BaNbAg2Sb4 (P4mm)

This crystal was derived from BaZrAg2Sb4 (P4mm; itself made from LaAgSb2 by substitution) by replacing Zr by Nb.

VASP relaxed the cell in LDA, with PBE PAW potentials (Nb_sv, Ag, Sb, Ba_sv), a 450 eV cutoff, Gaussian smearing of 0.1 eV. A copy was also relaxed with the machine-learned potential PET-OMAD-S.

Computing times, on virtual CPUs of a shared server
Method | k-points | One run
LDA (VASP) | 10×10×4 | 5.3 min on 1 CPU
PET-OMAD-S | n/a | under 1 s on 1 CPU
One run is the wall time to compute the 8-atom cell from scratch, at fixed geometry with those k-points, plus any analysis of its bands, orbitals and charges, which differs between methods.

A machine-learned potential finds that this structure, once disturbed, distorts and gains at least 20 meV per atom. The density of states is a broadened average over interpolated bands, and can be 20% or more from the value at the Fermi level itself.

The crystal is tetragonal (P4mm). Its primitive cell in extended XYZ format, in Å:
8
Lattice="4.2574 0 0 0 -4.2574 0 0 0 -10.665" pbc="T T T"
Nb 2.129 -2.129 -2.802
Ag 0 -2.129 -0.256
Ag 2.129 0 -0.256
Sb 0 0 -2.088
Sb 2.129 -2.129 -9.183
Sb 0 -2.129 -4.837
Sb 2.129 0 -4.837
Ba 0 0 -7.737

Property | Method and value
Formation energy (eV/atom) | LDA gives −0.231, PET-OMAD-S gives −0.243
Volume per atom (Å³) | LDA gives 24.16, PET-OMAD-S gives 24.73
Bulk modulus (GPa) | PET-OMAD-S gives 59
Density of states at E_F (states/eV per atom) | LDA gives 0.38

It has no band gap in LDA, and the states at the Fermi level are mainly Nb d and Sb p.

At 0 K, PET-OMAD-S finds it unstable, with imaginary vibration in a supercell of 32 atoms (down to 60i cm⁻¹).